Relaxed structures: NbWSe2Te2

A uniaxial stress strained NbWSe2Te2 along [11-20]. Positive strain is tensile. Indices refer to the conventional cell of the ordered crystal (P-6m2). The atoms and the rest of the lattice relaxed, so that the only stress is the imposed one.

NbWSe2Te2 (P-6m2), relaxed in LDA (Quantum ESPRESSO):
{"group": "P-6m2", "cell": {"a": 3.443, "c": 12.945}, "sites": [["Nb", "1a", 0, 0, 0], ["Se", "2h", "1/3", "2/3", 0.1269], ["Te", "2g", 0, 0, 0.3585], ["W", "1d", "1/3", "2/3", 0.5]]}

NbWSe2Te2 (P-6m2), -0.5% uniaxial strain along [11-20], relaxed in rev-vdW-DF2 (VASP):
{"group": "Amm2", "cell": {"a": 13.334, "b": 3.476, "c": 6.057}, "sites": [["Nb", "2a", 0, 0, 0.6667], ["Se", "4c", 0.1251, 0, 0.3338], ["Te", "4c", 0.3617, 0, 0.6662], ["W", "2b", 0.5, 0, 0.3334]]}

NbWSe2Te2 (P-6m2), -1% uniaxial strain along [11-20], relaxed in rev-vdW-DF2 (VASP):
{"group": "Amm2", "cell": {"a": 13.354, "b": 3.459, "c": 6.063}, "sites": [["Nb", "2a", 0, 0, 0.6669], ["Se", "4c", 0.1251, 0, 0.3345], ["Te", "4c", 0.3616, 0, 0.6655], ["W", "2b", 0.5, 0, 0.3332]]}

NbWSe2Te2 (P-6m2), -1.5% uniaxial strain along [11-20], relaxed in rev-vdW-DF2 (VASP):
{"group": "Amm2", "cell": {"a": 13.38, "b": 3.441, "c": 6.069}, "sites": [["Nb", "2a", 0, 0, 0.6668], ["Se", "4c", 0.1251, 0, 0.3349], ["Te", "4c", 0.3616, 0, 0.6651], ["W", "2b", 0.5, 0, 0.3333]]}

NbWSe2Te2 (P-6m2), -1.5% uniaxial strain along [11-20], relaxed in LDA (Quantum ESPRESSO):
{"group": "Amm2", "cell": {"a": 12.983, "b": 3.391, "c": 5.983}, "sites": [["Nb", "2a", 0, 0, 0.6663], ["Se", "4c", 0.1271, 0, 0.3344], ["Te", "4c", 0.3581, 0, 0.6655], ["W", "2b", 0.5, 0, 0.3339]]}

NbWSe2Te2 (P-6m2), -1.5% uniaxial strain along [11-20], other dimensions held, relaxed in rev-vdW-DF2 (VASP):
{"group": "Amm2", "cell": {"a": 13.318, "b": 3.441, "c": 6.051}, "sites": [["Nb", "2a", 0, 0, 0.6665], ["Se", "4c", 0.1257, 0, 0.3344], ["Te", "4c", 0.3609, 0, 0.6656], ["W", "2b", 0.5, 0, 0.3336]]}
